Relaxed structures: NbPtGe

Films of NbPtGe with (001) faces were cut to different thicknesses. Each has the bulk's composition, and bare surfaces. The in-plane lattice was held at the bulk's, and all atoms relaxed.

The (001) surface of NbPtGe (Pnma), 3.7 Å film, relaxed in r2SCAN:
6
Lattice="6.5253 0 0 0 3.9034 0 0 0 15.5954" pbc="T T F"
Ge 5.19 0.976 6.496
Nb 3.008 2.928 6.94
Pt 0.976 0.976 7.641
Pt 5.55 2.928 7.955
Nb 3.517 0.976 8.655
Ge 1.335 2.928 9.1

The (001) surface of NbPtGe (Pnma), 3.7 Å film, relaxed in PBEsol:
6
Lattice="6.4004 0 0 0 3.9383 0 0 0 15.5954" pbc="T T F"
Ge 5.068 0.985 6.473
Nb 2.927 2.954 6.951
Pt 0.959 0.985 7.663
Pt 5.442 2.954 7.933
Nb 3.473 0.985 8.645
Ge 1.332 2.954 9.122

The (001) surface of NbPtGe (Pnma), 7.5 Å film, relaxed in r2SCAN:
12
Lattice="6.5253 0 0 0 3.9034 0 0 0 19.3409" pbc="T T F"
Ge 5.129 0.976 6.551
Nb 3.084 2.928 6.811
Pt 0.992 0.976 7.312
Pt 5.5 2.928 8.213
Ge 1.419 2.928 8.822
Nb 3.451 0.976 8.915
Nb 0.189 0.976 10.426
Ge 4.682 2.928 10.519
Pt 2.237 2.928 11.128
Pt 4.255 0.976 12.029
Nb 6.347 2.928 12.53
Ge 1.866 0.976 12.79

The (001) surface of NbPtGe (Pnma), 7.5 Å film, relaxed in PBEsol:
12
Lattice="6.4004 0 0 0 3.9383 0 0 0 19.3409" pbc="T T F"
Ge 4.996 0.985 6.571
Nb 2.994 2.954 6.827
Pt 0.999 0.985 7.325
Pt 5.4 2.954 8.178
Ge 1.416 2.954 8.854
Nb 3.397 0.985 8.977
Nb 0.196 0.985 10.364
Ge 4.616 2.954 10.486
Pt 2.199 2.954 11.163
Pt 4.199 0.985 12.016
Nb 6.194 2.954 12.514
Ge 1.796 0.985 12.77

The (001) surface of NbPtGe (Pnma), 11.2 Å film, relaxed in r2SCAN:
18
Lattice="6.5253 0 0 0 3.9034 0 0 0 23.0865" pbc="T T F"
Ge 5.167 0.976 6.518
Nb 3.134 2.928 6.795
Pt 1.02 0.976 7.295
Pt 5.525 2.928 8.223
Ge 1.475 2.928 8.775
Nb 3.514 0.976 8.898
Nb 0.17 0.976 10.268
Ge 4.805 2.928 10.562
Pt 2.294 2.928 11.083
Pt 4.231 0.976 12.004
Ge 1.72 0.976 12.525
Nb 6.355 2.928 12.819
Nb 3.011 2.928 14.188
Ge 5.051 0.976 14.312
Pt 1 0.976 14.863
Pt 5.505 2.928 15.792
Nb 3.392 0.976 16.292
Ge 1.359 2.928 16.568

The (001) surface of NbPtGe (Pnma), 11.2 Å film, relaxed in PBEsol:
18
Lattice="6.4004 0 0 0 3.9383 0 0 0 23.0865" pbc="T T F"
Ge 5.039 0.985 6.551
Nb 3.045 2.954 6.82
Pt 1.019 0.985 7.313
Pt 5.409 2.954 8.225
Ge 1.462 2.954 8.809
Nb 3.449 0.985 8.968
Nb 0.179 0.985 10.219
Ge 4.755 2.954 10.582
Pt 2.254 2.954 11.114
Pt 4.146 0.985 11.973
Ge 1.646 0.985 12.505
Nb 6.222 2.954 12.868
Nb 2.951 2.954 14.118
Ge 4.939 0.985 14.277
Pt 0.991 0.985 14.862
Pt 5.381 2.954 15.774
Nb 3.356 0.985 16.267
Ge 1.361 2.954 16.536

The (001) surface of NbPtGe (Pnma), 15.0 Å film, relaxed in r2SCAN:
24
Lattice="6.5253 0 0 0 3.9034 0 0 0 26.832" pbc="T T F"
Ge 5.145 0.976 6.498
Nb 3.098 2.928 6.785
Pt 1 0.976 7.277
Pt 5.497 2.928 8.203
Ge 1.45 2.928 8.763
Nb 3.495 0.976 8.889
Nb 0.157 0.976 10.238
Ge 4.793 2.928 10.548
Pt 2.28 2.928 11.079
Pt 4.23 0.976 12.008
Ge 1.687 0.976 12.485
Nb 6.318 2.928 12.802
Nb 3.056 2.928 14.03
Ge 4.95 0.976 14.347
Pt 0.967 0.976 14.824
Pt 5.542 2.928 15.753
Ge 1.531 2.928 16.284
Nb 3.42 0.976 16.594
Nb 0.232 0.976 17.943
Ge 4.712 2.928 18.069
Pt 2.235 2.928 18.629
Pt 4.263 0.976 19.555
Nb 6.361 2.928 20.047
Ge 1.882 0.976 20.334

The (001) surface of NbPtGe (Pnma), 15.0 Å film, relaxed in PBEsol:
24
Lattice="6.4004 0 0 0 3.9383 0 0 0 26.832" pbc="T T F"
Ge 5.023 0.985 6.548
Nb 3.018 2.954 6.819
Pt 1.009 0.985 7.3
Pt 5.386 2.954 8.219
Ge 1.439 2.954 8.804
Nb 3.435 0.985 8.975
Nb 0.162 0.985 10.206
Ge 4.737 2.954 10.579
Pt 2.24 2.954 11.116
Pt 4.148 0.985 12.003
Ge 1.616 0.985 12.477
Nb 6.19 2.954 12.849
Nb 2.99 2.954 13.983
Ge 4.816 0.985 14.355
Pt 0.948 0.985 14.829
Pt 5.44 2.954 15.716
Ge 1.536 2.954 16.253
Nb 3.362 0.985 16.626
Nb 0.235 0.985 17.857
Ge 4.639 2.954 18.028
Pt 2.186 2.954 18.613
Pt 4.209 0.985 19.532
Nb 6.219 2.954 20.013
Ge 1.823 0.985 20.284
